Fe3CoPtNi (P4mm)

The starting structure is that of CoFe (Pm-3m), with 1/3 of the Co replaced by Ni and 1/3 of the Co replaced by Pt in one ordered arrangement.

We optimised the atoms and lattice with plane-wave LDA in VASP, keeping the symmetry.

Computing times, on virtual CPUs of a shared server
Method | k-points | One run
LDA (VASP) | 13×13×5 | 2.8 min on 2 CPUs
One run is the wall time to compute the 6-atom cell from scratch, at fixed geometry with those k-points, plus any analysis of its bands, orbitals and charges, which differs between methods.

A machine-learned potential finds that this structure, once disturbed, distorts and gains at least 38 meV per atom. The density of states is a broadened average over interpolated bands, and can be 20% or more from the value at the Fermi level itself. The spins were started parallel, and another order may lie lower.

data_Fe3CoPtNi
_symmetry_space_group_name_H-M 'P4mm'
_symmetry_Int_Tables_number 99
_cell_length_a 2.941
_cell_length_b 2.941
_cell_length_c 7.954
_cell_angle_alpha 90
_cell_angle_beta 90
_cell_angle_gamma 90
loop_
_atom_site_label
_atom_site_fract_x
_atom_site_fract_y
_atom_site_fract_z
Fe1 0 0 0.9728
Fe2 0 0 0.6642
Fe3 0 0 0.3626
Co1 0.5 0.5 0.8228
Ni1 0.5 0.5 0.509
Pt1 0.5 0.5 0.1686

Formation energy (eV/atom): LDA gives 0.064
Spin moment per atom (μB): LDA gives 1.76
Volume per atom (Å³): LDA gives 11.46
Density of states at E_F (states/eV per atom): LDA gives 1.12

It has no band gap in LDA. In Quantum ESPRESSO, LDA gives a density of states at E_F of 1.03 states/eV per atom. The machine-learned potential MACE-MPA-0 has no result, as it relaxes the parent to another structure.

In LDA it is unstable against its elements.